Crystal record: TiRuAuPt (Pmmm)

TiRuAuPt was modelled from TiRuIrPt (Pmmm) by replacing Ir by Au.

Structure relaxed by r2SCAN in our DFT code. Relaxed separately: PBEsol (our DFT code).

Computing times, on virtual CPUs of a shared AMD EPYC server
Method | k-points | One run
r2SCAN (our DFT code) | 10×10×10 | 66 s on 1 CPU
PBEsol (our DFT code) | 10×10×10 | 48 s on 1 CPU
TPSS (VASP) | 10×10×10 | not given
HSE06 (our DFT code) | 8×8×8 | 62 s on 4 CPUs
One run is the wall time to compute the 4-atom cell from scratch, at fixed geometry with those k-points, plus any analysis of its bands, orbitals and charges, which differs between methods.

The plasma energy is the unscreened one, from the bands' slopes on the Fermi surface, which was sampled on a fine grid of its own, and not on the k-mesh. It is not the plasmon's energy, which is shifted by transitions between bands. Among metals that have been measured, Drude fits to optical data mostly come within 10% of such values for simple and noble metals. They are up to about 40% lower for transition metals and their compounds, and lower still for strongly correlated ones. The mean over directions is a root mean square. Spin-orbit coupling can matter with Au and Pt: in tests on metals with 5d elements, it lowered the plasma energy by 5% typically and 17% at most. The resistivity is only the part that phonons cause in a perfect, ordered crystal, by the Boltzmann equation with harmonic phonons and no thermal expansion. In tests, half of 74 compounds measured 1.1 to 2 times r2SCAN's value, or 1.2 to 2.1 times PBEsol's, in part from their defects. A quarter measured more, carbides often several times as much, and a few about a third less than was computed. Spin-orbit coupling is left out, and can matter with Au or Pt: in tests with Ta, W, Re, Ir and Pt, leaving it out put the resistivity 4 to 36% low. The mean over directions is the inverse of the mean conductivity, and is near a polycrystal's value.

The crystal is orthorhombic, Pmmm (No. 47), with a = 3.786 Å, b = 3.926 Å, c = 4.061 Å. Its sites are Ti 1a (0, 0, 0); Ru 1f (1/2, 1/2, 0); Au 1g (0, 1/2, 1/2); Pt 1d (1/2, 0, 1/2).

At 0 K, r2SCAN finds an imaginary vibration in a supercell of 384 atoms, which may only come from too few k-points, though PBEsol finds no imaginary vibration in a supercell of 256 atoms.

Property | Method and value
Formation energy (eV/atom) | r2SCAN gives −0.491, PBEsol gives −0.481
Volume per atom (Å³) | r2SCAN gives 15.09, PBEsol gives 14.82
Resistivity from phonons at 300 K (mean over directions), in μΩ cm | PBEsol gives 23.1
Drude plasma energy (mean over directions), in eV | r2SCAN gives 4.19, PBEsol gives 4.18

It has no band gap in r2SCAN, and the states at the Fermi level are mainly Ru d and Pt d. It has none in HSE06 either. The hybrid M06-SX in the program VASP has no result, as it failed a test of convergence.